Relaxed structures: In2Al3PAs4

In In2Al3PAs4, every In atom was replaced by Ga or Sb. Each began in the structure of In2Al3PAs4, and the atoms and the lattice relaxed within its symmetry.

Ga2Al3PAs4 (Imm2), relaxed in WC (SIESTA):
{"group": "Imm2", "cell": {"a": 4.009, "b": 4.009, "c": 28.309}, "sites": [["Al", "2a", 0, 0, 0.0016], ["Al", "2a", 0, 0, 0.1971], ["Al", "2a", 0, 0, 0.3999], ["As", "2b", 0, 0.5, 0.3492], ["As", "2b", 0, 0.5, 0.5522], ["As", "2b", 0, 0.5, 0.7476], ["As", "2b", 0, 0.5, 0.9507], ["Ga", "2a", 0, 0, 0.603], ["Ga", "2a", 0, 0, 0.7984], ["P", "2b", 0, 0.5, 0.1503]]}

Sb2Al3PAs4 (Imm2), unstable to distortion according to a learned potential, relaxed in WC (SIESTA):
{"group": "Imm2", "cell": {"a": 4.08, "b": 4.161, "c": 31.32}, "sites": [["Al", "2a", 0, 0, 0.0044], ["Al", "2a", 0, 0, 0.5935], ["Al", "2a", 0, 0, 0.8034], ["As", "2b", 0, 0.5, 0.1383], ["As", "2b", 0, 0.5, 0.5494], ["As", "2b", 0, 0.5, 0.76], ["As", "2b", 0, 0.5, 0.9607], ["P", "2b", 0, 0.5, 0.3434], ["Sb", "2a", 0, 0, 0.1982], ["Sb", "2a", 0, 0, 0.3988]]}

Ga2Al3PAs4 (Imm2), held on the lattice of In2Al3PAs4, relaxed in WC (SIESTA):
{"group": "Imm2", "cell": {"a": 4.119, "b": 4.13, "c": 29.126}, "sites": [["Al", "2a", 0, 0, 0.6], ["Al", "2a", 0, 0, 0.8028], ["Al", "2a", 0, 0, 0.9985], ["As", "2b", 0, 0.5, 0.1507], ["As", "2b", 0, 0.5, 0.5493], ["As", "2b", 0, 0.5, 0.7524], ["As", "2b", 0, 0.5, 0.948], ["Ga", "2a", 0, 0, 0.2016], ["Ga", "2a", 0, 0, 0.3971], ["P", "2b", 0, 0.5, 0.3496]]}
